Relaxed structures: Zr4NbPd3

The outermost plane of Pd on both faces of a (110) film of Zr4NbPd3 was replaced by Ni, Ag or Pt. The film has 24 atoms in its cell. They relaxed, at the in-plane lattice that an earlier step gave it.

A (110) film of Zr4NbPd3, about 7 Å thick, relaxed in PBEsol:
24
Lattice="12.6899 0 0 0 4.8131 0 0 0 17.819" pbc="T T F"
Zr 1.593 2.407 6.529
Zr 4.796 2.407 6.491
Zr 7.894 2.407 6.491
Zr 11.096 2.407 6.529
Pd 3.288 0 6.643
Pd 9.402 0 6.643
Nb 0 0 6.651
Pd 6.345 0 6.691
Zr 1.605 0 8.909
Zr 4.753 0 8.909
Zr 7.937 0 8.909
Zr 11.085 0 8.909
Nb 0 2.407 8.909
Pd 3.348 2.407 8.909
Pd 6.345 2.407 8.909
Pd 9.342 2.407 8.909
Pd 6.345 0 11.128
Nb 0 0 11.168
Pd 3.288 0 11.176
Pd 9.402 0 11.176
Zr 1.593 2.407 11.29
Zr 4.796 2.407 11.328
Zr 7.894 2.407 11.328
Zr 11.096 2.407 11.29

A (110) film of Zr4NbPd3, about 7 Å thick, relaxed in r2SCAN:
24
Lattice="12.6899 0 0 0 4.8131 0 0 0 17.819" pbc="T T F"
Zr 4.795 2.407 6.443
Zr 7.895 2.407 6.443
Zr 1.598 2.407 6.479
Zr 11.092 2.407 6.479
Nb 0 0 6.61
Pd 3.286 0 6.606
Pd 9.404 0 6.606
Pd 6.345 0 6.654
Zr 1.605 0 8.909
Zr 4.755 0 8.909
Zr 7.935 0 8.909
Zr 11.085 0 8.909
Nb 0 2.407 8.909
Pd 3.359 2.407 8.909
Pd 6.345 2.407 8.909
Pd 9.331 2.407 8.909
Nb 0 0 11.209
Pd 3.286 0 11.213
Pd 6.345 0 11.165
Pd 9.404 0 11.213
Zr 1.598 2.407 11.34
Zr 11.092 2.407 11.34
Zr 4.795 2.407 11.376
Zr 7.895 2.407 11.376

A (110) film of Zr4NbPd3, about 7 Å thick, with Ni for the outermost Pd, relaxed in PBEsol:
24
Lattice="12.6899 0 0 0 4.8131 0 0 0 17.8382" pbc="T T F"
Zr 1.631 2.407 6.56
Zr 4.795 2.407 6.595
Zr 7.895 2.407 6.595
Zr 11.059 2.407 6.56
Nb 0 0 6.705
Ni 3.302 0 6.85
Ni 6.345 0 6.911
Ni 9.388 0 6.85
Zr 1.649 0 8.919
Zr 4.768 0 8.919
Zr 7.922 0 8.919
Zr 11.041 0 8.919
Nb 0 2.407 8.919
Pd 3.246 2.407 8.919
Pd 6.345 2.407 8.919
Pd 9.444 2.407 8.919
Ni 6.345 0 10.927
Ni 3.302 0 10.988
Ni 9.388 0 10.988
Nb 0 0 11.133
Zr 4.795 2.407 11.243
Zr 7.895 2.407 11.243
Zr 1.631 2.407 11.279
Zr 11.059 2.407 11.279

A (110) film of Zr4NbPd3, about 7 Å thick, with Ni for the outermost Pd, relaxed in r2SCAN:
24
Lattice="12.6899 0 0 0 4.8131 0 0 0 17.8382" pbc="T T F"
Zr 1.653 2.407 6.513
Zr 4.805 2.407 6.538
Zr 7.885 2.407 6.538
Zr 11.037 2.407 6.513
Nb 0 0 6.689
Ni 3.313 0 6.82
Ni 9.377 0 6.82
Ni 6.345 0 6.884
Zr 1.653 0 8.919
Zr 4.771 0 8.919
Zr 7.919 0 8.919
Zr 11.037 0 8.919
Nb 0 2.407 8.919
Pd 3.263 2.407 8.919
Pd 6.345 2.407 8.919
Pd 9.427 2.407 8.919
Ni 3.313 0 11.018
Ni 6.345 0 10.955
Ni 9.377 0 11.018
Nb 0 0 11.149
Zr 1.653 2.407 11.325
Zr 4.805 2.407 11.3
Zr 7.885 2.407 11.3
Zr 11.037 2.407 11.325

A (110) film of Zr4NbPd3, about 7 Å thick, with Ag for the outermost Pd, relaxed in PBEsol:
24
Lattice="12.6899 0 0 0 4.8131 0 0 0 17.8382" pbc="T T F"
Ag 6.345 0 6.327
Ag 3.179 0 6.386
Ag 9.511 0 6.386
Zr 1.503 2.407 6.461
Zr 11.187 2.407 6.461
Nb 0 0 6.637
Zr 4.738 2.407 6.767
Zr 7.952 2.407 6.767
Zr 1.629 0 8.919
Zr 4.838 0 8.919
Zr 7.852 0 8.919
Zr 11.061 0 8.919
Nb 0 2.407 8.919
Pd 3.095 2.407 8.919
Pd 6.345 2.407 8.919
Pd 9.595 2.407 8.919
Zr 4.738 2.407 11.071
Zr 7.952 2.407 11.071
Nb 0 0 11.202
Zr 1.503 2.407 11.377
Zr 11.187 2.407 11.377
Ag 3.179 0 11.453
Ag 6.345 0 11.511
Ag 9.511 0 11.453

A (110) film of Zr4NbPd3, about 7 Å thick, with Ag for the outermost Pd, relaxed in r2SCAN:
24
Lattice="12.6899 0 0 0 4.8131 0 0 0 17.8382" pbc="T T F"
Ag 6.345 0 6.16
Ag 3.217 0 6.366
Ag 9.473 0 6.366
Zr 1.533 2.407 6.447
Zr 11.157 2.407 6.447
Nb 0 0 6.627
Zr 4.815 2.407 6.574
Zr 7.875 2.407 6.574
Zr 1.668 0 8.919
Zr 4.872 0 8.919
Zr 7.818 0 8.919
Zr 11.022 0 8.919
Nb 0 2.407 8.919
Pd 3.269 2.407 8.919
Pd 6.345 2.407 8.919
Pd 9.421 2.407 8.919
Nb 0 0 11.211
Zr 4.815 2.407 11.264
Zr 7.875 2.407 11.264
Zr 1.533 2.407 11.391
Zr 11.157 2.407 11.391
Ag 3.217 0 11.472
Ag 9.473 0 11.472
Ag 6.345 0 11.678

A (110) film of Zr4NbPd3, about 7 Å thick, with Pt for the outermost Pd, relaxed in PBEsol:
24
Lattice="12.6899 0 0 0 4.8131 0 0 0 17.8382" pbc="T T F"
Zr 1.618 2.407 6.53
Zr 4.785 2.407 6.464
Zr 7.905 2.407 6.464
Zr 11.072 2.407 6.53
Nb 0 0 6.66
Pt 3.251 0 6.673
Pt 6.345 0 6.712
Pt 9.439 0 6.673
Zr 1.62 0 8.919
Zr 4.759 0 8.919
Zr 7.931 0 8.919
Zr 11.07 0 8.919
Nb 0 2.407 8.919
Pd 3.356 2.407 8.919
Pd 6.345 2.407 8.919
Pd 9.334 2.407 8.919
Pt 6.345 0 11.126
Nb 0 0 11.178
Pt 3.251 0 11.165
Pt 9.439 0 11.165
Zr 1.618 2.407 11.309
Zr 11.072 2.407 11.309
Zr 4.785 2.407 11.374
Zr 7.905 2.407 11.374

A (110) film of Zr4NbPd3, about 7 Å thick, with Pt for the outermost Pd, relaxed in r2SCAN:
24
Lattice="12.6899 0 0 0 4.8131 0 0 0 17.8382" pbc="T T F"
Zr 4.78 2.407 6.416
Zr 7.91 2.407 6.416
Zr 1.617 2.407 6.475
Zr 11.073 2.407 6.475
Nb 0 0 6.621
Pt 3.247 0 6.64
Pt 9.443 0 6.64
Pt 6.345 0 6.686
Zr 1.62 0 8.919
Zr 4.759 0 8.919
Zr 7.931 0 8.919
Zr 11.07 0 8.919
Nb 0 2.407 8.919
Pd 3.366 2.407 8.919
Pd 6.345 2.407 8.919
Pd 9.324 2.407 8.919
Nb 0 0 11.217
Pt 3.247 0 11.198
Pt 6.345 0 11.152
Pt 9.443 0 11.198
Zr 1.617 2.407 11.363
Zr 4.78 2.407 11.422
Zr 7.91 2.407 11.422
Zr 11.073 2.407 11.363
